Relaxed structures: Pd13Si2

In Pd13Si2, one Si atom in 4 was replaced by Ge, As or Bi. All runs used one cell of 30 atoms, in which the atoms and the lattice relaxed.

Pd13Si2 (P-1), relaxed in HSE06:
{"group": "P-1", "cell": {"a": 5.014, "b": 6.486, "c": 7.437, "alpha": 68.63, "beta": 80.14, "gamma": 81.21}, "sites": [["Pd", "1a", 0, 0, 0], ["Pd", "2i", 0.0425, 0.4313, 0.6973], ["Pd", "2i", 0.2367, 0.1756, 0.2177], ["Pd", "2i", 0.2423, 0.002, 0.6307], ["Pd", "2i", 0.249, 0.5986, 0.9453], ["Pd", "2i", 0.4608, 0.3766, 0.4013], ["Pd", "2i", 0.4867, 0.7982, 0.1495], ["Si", "2i", 0.1755, 0.7852, 0.4255]]}

Ge substituting for Si in Pd13Si2 (P-1), 1 in 4, relaxed in r2SCAN:
30
Lattice="-3.9957 6.3984 0.0123 0.3639 -3.9378 6.8895 6.0432 6.4008 -0.0047" pbc="T T T"
Pd -0.003 0.004 0.012
Pd 1.03 6.388 0.015
Pd -0.777 2.695 0.356
Pd 0.257 9.131 0.375
Pd -1.568 5.484 1.014
Pd 3.477 5.465 0.965
Pd 1.629 1.68 1.515
Pd 2.652 8.082 1.497
Pd 0.741 4.351 2.07
Pd 1.789 10.814 2.095
Pd -0.761 0.882 2.538
Pd 0.21 7.32 2.495
Pd -1.799 3.421 2.725
Pd 3.234 3.441 2.747
Si 1.255 -0.317 2.975
Ge 2.248 6.087 3.019
Si 0.114 2.771 3.916
Si 1.184 9.18 3.902
Pd -0.808 5.439 4.146
Pd 4.239 5.434 4.199
Pd 2.136 1.57 4.358
Pd 3.217 8.019 4.415
Pd 0.641 -1.943 4.808
Pd 1.627 4.399 4.854
Pd 0.795 7.192 5.346
Pd -0.238 0.802 5.397
Pd -1.032 3.398 5.903
Pd 3.98 3.361 5.868
Pd 2.152 -0.25 6.512
Pd 3.164 6.159 6.53

Ge substituting for Si in Pd13Si2 (P-1), 1 in 4, relaxed in PBEsol:
30
Lattice="-3.9397 6.3409 -0.0384 0.3893 -3.9378 6.8425 6.0024 6.3705 0.0025" pbc="T T T"
Pd -0.003 0.007 0.009
Pd 1.037 6.344 -0.007
Pd -0.765 2.685 0.337
Pd 0.278 9.066 0.332
Pd 3.444 5.437 0.945
Pd -1.562 5.441 0.97
Pd 1.572 1.685 1.544
Pd 2.61 8.048 1.494
Pd 0.751 4.358 2.016
Pd 1.812 10.764 2.021
Pd 0.17 7.232 2.399
Pd -0.829 0.845 2.454
Pd -1.765 3.393 2.673
Pd 3.215 3.427 2.711
Si 1.217 -0.281 3.039
Ge 2.235 6.068 3.037
Si 0.188 2.695 3.791
Si 1.253 9.062 3.756
Pd -0.752 5.366 4.09
Pd 4.251 5.371 4.162
Pd 2.238 1.566 4.375
Pd 3.305 7.956 4.396
Pd 0.66 -1.983 4.792
Pd 1.658 4.327 4.806
Pd 0.878 7.101 5.249
Pd -0.151 0.749 5.302
Pd -0.956 3.335 5.83
Pd 4.007 3.323 5.825
Pd 2.172 -0.283 6.469
Pd 3.192 6.087 6.457

Ge substituting for Si in Pd13Si2 (P-1), 1 in 4, relaxed in HSE06:
30
Lattice="-4.0117 6.4429 0.0514 0.3367 -3.9408 6.8347 6.041 6.4288 -0.0152" pbc="T T T"
Pd -0.002 0.002 0.01
Pd 1.02 6.424 0.033
Pd -0.788 2.709 0.37
Pd 0.239 9.186 0.406
Pd 3.471 5.5 0.986
Pd -1.583 5.527 1.06
Pd 1.64 1.688 1.492
Pd 2.653 8.123 1.496
Pd 0.738 4.364 2.073
Pd 1.781 10.868 2.11
Pd -0.743 0.904 2.54
Pd 0.214 7.386 2.516
Pd -1.8 3.435 2.753
Pd 3.236 3.451 2.752
Si 1.234 -0.31 2.925
Ge 2.216 6.123 2.987
Si 0.097 2.797 3.925
Si 1.155 9.246 3.927
Pd -0.856 5.504 4.113
Pd 4.203 5.489 4.146
Pd 2.081 1.583 4.312
Pd 3.151 8.065 4.379
Pd 0.609 -1.931 4.766
Pd 1.583 4.449 4.826
Pd 0.739 7.254 5.339
Pd -0.285 0.831 5.378
Pd 3.949 3.387 5.798
Pd -1.067 3.435 5.856
Pd 2.125 -0.23 6.452
Pd 3.128 6.213 6.486

As substituting for Si in Pd13Si2 (P-1), 1 in 4, relaxed in r2SCAN:
30
Lattice="-4.0151 6.4089 0.0493 0.3459 -3.9169 6.9 6.0327 6.3862 -0.0089" pbc="T T T"
Pd -0.003 0.008 0.014
Pd -0.781 2.701 0.389
Pd 0.23 9.119 0.397
Pd -1.581 5.476 1.038
Pd 3.47 5.455 0.961
Pd 1.657 1.662 1.5
Pd 2.649 8.084 1.495
Pd 0.724 4.337 2.097
Pd 1.763 10.806 2.124
Pd -0.727 0.914 2.572
Pd 0.222 7.314 2.554
Pd 3.232 3.414 2.746
Pd -1.821 3.434 2.774
Si 1.263 -0.327 2.951
As 2.266 6.07 2.959
Si 0.076 2.794 3.985
Si 1.126 9.219 3.988
Pd 4.208 5.445 4.19
Pd -0.847 5.459 4.2
Pd 2.089 1.573 4.354
Pd 3.136 8.014 4.43
Pd 0.612 -1.909 4.823
Pd 1.599 4.44 4.861
Pd -0.281 0.817 5.438
Pd 0.718 7.23 5.427
Pd -1.095 3.411 5.939
Pd 3.942 3.394 5.892
Pd 2.119 -0.234 6.528
Pd 3.124 6.172 6.553
Pd 1.351 2.482 6.907

As substituting for Si in Pd13Si2 (P-1), 1 in 4, relaxed in PBEsol:
30
Lattice="-3.951 6.3455 -0.0137 0.369 -3.9276 6.8357 6.013 6.3711 -0.006" pbc="T T T"
Pd -0.003 0.01 0.01
Pd 0.27 9.061 0.339
Pd -0.764 2.691 0.356
Pd 3.449 5.439 0.939
Pd -1.567 5.435 0.981
Pd 1.596 1.673 1.53
Pd 2.617 8.056 1.489
Pd 0.743 4.348 2.034
Pd 1.807 10.763 2.031
Pd 0.186 7.224 2.431
Pd -0.809 0.865 2.468
Pd -1.781 3.402 2.698
Pd 3.223 3.409 2.699
Si 1.221 -0.287 3.014
As 2.261 6.06 2.983
Si 0.162 2.708 3.829
Si 1.224 9.097 3.806
Pd -0.779 5.379 4.12
Pd 4.24 5.385 4.141
Pd 2.213 1.572 4.364
Pd 3.268 7.96 4.391
Pd 0.637 -1.96 4.791
Pd 1.647 4.361 4.791
Pd -0.177 0.758 5.314
Pd 0.84 7.129 5.285
Pd -1 3.34 5.84
Pd 3.989 3.348 5.827
Pd 2.15 -0.273 6.469
Pd 3.175 6.097 6.458
Pd 1.397 2.428 6.821

As substituting for Si in Pd13Si2 (P-1), 1 in 4, relaxed in HSE06:
30
Lattice="-4.0349 6.4661 0.0933 0.321 -3.9207 6.8356 6.016 6.4141 -0.0175" pbc="T T T"
Pd -0.001 0.006 0.009
Pd -0.789 2.722 0.407
Pd 0.202 9.182 0.435
Pd 3.448 5.492 0.994
Pd -1.601 5.526 1.089
Pd 1.664 1.67 1.475
Pd 2.64 8.126 1.5
Pd 0.726 4.369 2.095
Pd 1.743 10.868 2.141
Pd -0.715 0.938 2.567
Pd 0.223 7.386 2.576
Pd 3.228 3.422 2.751
Pd -1.82 3.452 2.808
Si 1.236 -0.316 2.896
As 2.216 6.12 2.931
Si 0.064 2.821 3.99
Si 1.086 9.296 4.019
Pd 4.15 5.504 4.126
Pd -0.906 5.536 4.162
Pd 2.033 1.587 4.307
Pd 3.048 8.058 4.388
Pd 0.574 -1.895 4.777
Pd 1.544 4.505 4.827
Pd -0.334 0.85 5.411
Pd 0.646 7.304 5.423
Pd 3.898 3.427 5.819
Pd -1.137 3.456 5.884
Pd 2.091 -0.213 6.459
Pd 3.076 6.23 6.507
Pd 1.308 2.523 6.861

Bi substituting for Si in Pd13Si2 (P-1), 1 in 4, relaxed in r2SCAN:
30
Lattice="-4.0729 6.2396 0.3021 -0.2018 -3.8955 6.3836 6.9744 6.7403 -0.3037" pbc="T T T"
Pd 1.703 6.465 0.052
Pd -1.056 2.642 0.323
Pd 0.934 9.232 0.431
Pd 4.27 5.64 0.746
Pd -1.875 5.331 0.85
Pd 1.436 1.74 1.206
Pd 3.425 8.313 1.337
Pd 0.603 4.307 1.787
Pd -0.087 7.179 2.011
Pd 2.46 10.893 2.05
Pd -0.89 0.851 2.501
Pd 3.746 3.512 2.483
Si 1.203 -0.315 2.617
Bi 2.442 6.265 2.731
Pd -1.954 3.413 2.759
Si 0.063 2.769 3.682
Si 5.832 3.441 3.745
Pd 4.932 5.763 3.776
Pd 2.146 1.693 3.88
Pd -0.827 5.497 4.006
Pd 3.863 8.405 4.15
Pd 1.595 4.405 4.446
Pd 0.62 -1.72 4.637
Pd 0.888 7.484 4.7
Pd -0.234 0.854 5.207
Pd 3.987 3.663 5.252
Pd -1.04 3.442 5.705
Pd 3.155 6.346 5.843
Pd 6.485 2.836 6.05
Pd 2.267 -0.069 6.161

Bi substituting for Si in Pd13Si2 (P-1), 1 in 4, relaxed in PBEsol:
30
Lattice="-4.046 6.2102 0.2477 -0.1996 -3.9276 6.2866 6.9459 6.7245 -0.3412" pbc="T T T"
Pd 1.682 6.448 0.027
Pd -1.038 2.651 0.299
Pd 0.918 9.204 0.354
Pd 4.234 5.63 0.676
Pd -1.854 5.329 0.829
Pd 1.401 1.749 1.245
Pd 3.337 8.308 1.28
Pd 0.594 4.345 1.688
Pd -0.084 7.174 1.938
Pd 2.465 10.892 1.889
Pd -1.003 0.817 2.387
Pd 3.636 3.523 2.389
Si 1.143 -0.283 2.677
Pd -1.959 3.384 2.692
Bi 2.453 6.223 2.676
Si 0.123 2.685 3.464
Pd 4.944 5.68 3.656
Si 1.778 9.546 3.796
Pd 2.232 1.658 3.868
Pd -0.791 5.437 3.881
Pd 3.963 8.314 4.041
Pd 1.602 4.323 4.33
Pd 0.619 -1.807 4.589
Pd 0.902 7.399 4.594
Pd -0.194 0.793 5.043
Pd 4.005 3.625 5.129
Pd -1.009 3.37 5.544
Pd 3.173 6.277 5.68
Pd 6.486 2.799 5.892
Pd 2.243 -0.131 6.049

Bi substituting for Si in Pd13Si2 (P-1), 1 in 4, relaxed in HSE06:
30
Lattice="-4.0752 6.2733 0.3217 -0.1849 -3.886 6.3937 6.9079 6.7288 -0.2848" pbc="T T T"
Pd 1.661 6.471 0.062
Pd -1.051 2.648 0.339
Pd 0.88 9.274 0.451
Pd 4.217 5.651 0.795
Pd -1.88 5.349 0.914
Pd 1.454 1.737 1.204
Pd 3.358 8.31 1.369
Pd 0.609 4.297 1.829
Pd -0.068 7.212 2.044
Pd 2.421 10.915 2.088
Pd -0.855 0.866 2.515
Pd 3.722 3.509 2.508
Si 1.198 -0.303 2.609
Bi 2.397 6.272 2.747
Pd -1.938 3.407 2.795
Si 0.048 2.789 3.745
Si 5.767 3.451 3.784
Pd 4.86 5.768 3.789
Pd 2.099 1.703 3.881
Pd -0.864 5.533 4.007
Pd 3.753 8.417 4.179
Pd 1.565 4.441 4.482
Pd 0.607 -1.703 4.633
Pd 0.871 7.519 4.727
Pd -0.267 0.878 5.222
Pd 3.956 3.663 5.283
Pd -1.055 3.473 5.722
Pd 3.124 6.357 5.879
Pd 6.447 2.841 6.082
Pd 2.247 -0.046 6.15
